Relaxed structures: Bi2SbS3

In Bi2SbS3 at 1 GPa, every Sb atom was replaced by P, As, Nb or Ta. Each began in the structure of Bi2SbS3, and the atoms and the lattice relaxed at 1 GPa within its symmetry.

Bi2PS3 (P-3m1), at 1 GPa, relaxed in LDA (VASP):
{"group": "P-3m1", "cell": {"a": 4.182, "c": 8.285}, "sites": [["Bi", "2d", "1/3", "2/3", 0.1948], ["P", "1b", 0, 0, 0.5], ["S", "1a", 0, 0, 0], ["S", "2d", "1/3", "2/3", 0.6388]]}

Bi2AsS3 (P-3m1), at 1 GPa, relaxed in LDA (VASP):
{"group": "P-3m1", "cell": {"a": 4.254, "c": 8.223}, "sites": [["As", "1b", 0, 0, 0.5], ["Bi", "2d", "1/3", "2/3", 0.1879], ["S", "1a", 0, 0, 0], ["S", "2d", "1/3", "2/3", 0.6466]]}

Bi2NbS3 (P-3m1), at 1 GPa, relaxed in LDA (VASP):
{"group": "P-3m1", "cell": {"a": 4.277, "c": 7.871}, "sites": [["Bi", "2d", "1/3", "2/3", 0.2058], ["Nb", "1b", 0, 0, 0.5], ["S", "1a", 0, 0, 0], ["S", "2d", "1/3", "2/3", 0.5873]]}

Bi2TaS3 (P-3m1), at 1 GPa, relaxed in LDA (VASP):
{"group": "P-3m1", "cell": {"a": 4.253, "c": 8.009}, "sites": [["Bi", "2d", "1/3", "2/3", 0.2061], ["S", "1a", 0, 0, 0], ["S", "2d", "1/3", "2/3", 0.5846], ["Ta", "1b", 0, 0, 0.5]]}
